Relaxed structures: TlGeF3

In a sheet of TlGeF3, one Tl atom in 4 was replaced by Zn, Cd or Pb. All runs used one cell of 20 atoms, in which the atoms and the in-plane lattice relaxed.

A sheet of TlGeF3, relaxed in PBEsol (GPAW):
20
Lattice="5.8017 4.7219 0 -5.8017 4.7219 0 0 0 18.0093" pbc="T T F"
Ge 1.45 2.427 6.402
Ge 1.45 7.149 6.402
F -4.351 5.316 6.715
F 1.45 5.316 6.715
F -3.026 2.66 7.724
F 0.125 2.66 7.724
F 2.775 2.66 7.724
F 0.125 7.382 7.724
Tl -1.45 4.95 7.843
Tl 4.351 4.95 7.843
Tl 1.45 2.624 10.166
Tl 1.45 7.346 10.166
F -0.125 0.193 10.286
F -2.775 4.914 10.286
F -0.125 4.914 10.286
F 3.026 4.914 10.286
F -1.45 2.259 11.294
F -1.45 6.98 11.294
Ge -1.45 5.147 11.608
Ge 4.351 5.147 11.608

Zn substituting for Tl in a sheet of TlGeF3, 1 in 4, spin-polarized, relaxed in PBEsol (GPAW):
20
Lattice="5.5927 4.5848 0 -5.5927 4.5848 0 0 0 18.0093" pbc="T T F"
Ge -3.95 3.308 6.199
Ge 1.154 3.308 6.199
F 0.852 1.508 6.572
F 1.945 6.093 6.572
F 2.612 3.314 7.362
F 0.184 7.899 7.362
F -2.8 3.732 7.686
F 0.004 3.732 7.686
Tl 4.194 5.292 8.164
Zn -1.398 4.669 8.831
Tl 1.865 1.868 9.549
Tl 0.932 6.453 9.549
F -2.66 3.86 10.446
F -0.137 3.86 10.446
F 2.873 4.039 10.455
F -0.076 8.624 10.455
F -1.398 1.524 11.396
F -1.398 5.886 11.524
Ge 4.194 4.294 11.777
Ge -1.398 4.036 11.863

Cd substituting for Tl in a sheet of TlGeF3, 1 in 4, spin-polarized, relaxed in PBEsol (GPAW):
20
Lattice="5.8358 4.6111 0 -5.8358 4.6111 0 0 0 18.0093" pbc="T T F"
Ge 1.362 2.41 6.404
Ge 1.556 7.022 6.404
F -4.822 5.216 6.696
F 1.904 5.216 6.696
F 2.719 2.399 7.725
F 0.199 7.01 7.725
F -3.007 2.841 7.754
F 0.089 2.841 7.754
Tl 4.377 4.72 7.875
Cd -1.459 4.788 7.965
Tl 1.443 2.537 10.143
F -2.749 4.804 10.136
F -0.169 4.804 10.136
Tl 1.475 7.148 10.143
F -0.121 0.167 10.376
F 3.039 4.778 10.376
F -1.459 2.243 11.315
F -1.459 6.838 11.276
Ge -1.459 4.996 11.512
Ge 4.377 5.023 11.679

Pb substituting for Tl in a sheet of TlGeF3, 1 in 4, spin-polarized, relaxed in PBEsol (GPAW) (doubtful):
20
Lattice="5.3924 4.8853 0 -5.3924 4.8853 0 0 0 18.0093" pbc="T T F"
Ge 1.976 2.298 6.344
Ge 0.72 7.183 6.344
F -2.908 2.987 6.499
F 0.212 2.987 6.499
F -3.878 5.752 7.435
F 1.181 5.752 7.435
F 2.548 3.247 7.844
Pb -1.348 4.361 7.772
F 0.148 8.132 7.844
Tl 4.044 5.495 8.181
Tl 1.36 2.611 10.113
F -2.628 5.055 10.099
F -0.068 5.055 10.099
Tl 1.337 7.497 10.113
F -0.032 0.04 10.628
F 2.728 4.925 10.628
F -1.348 7.055 11.305
F -1.348 2.154 11.509
Ge -1.348 5.205 11.476
Ge 4.044 5.227 11.927
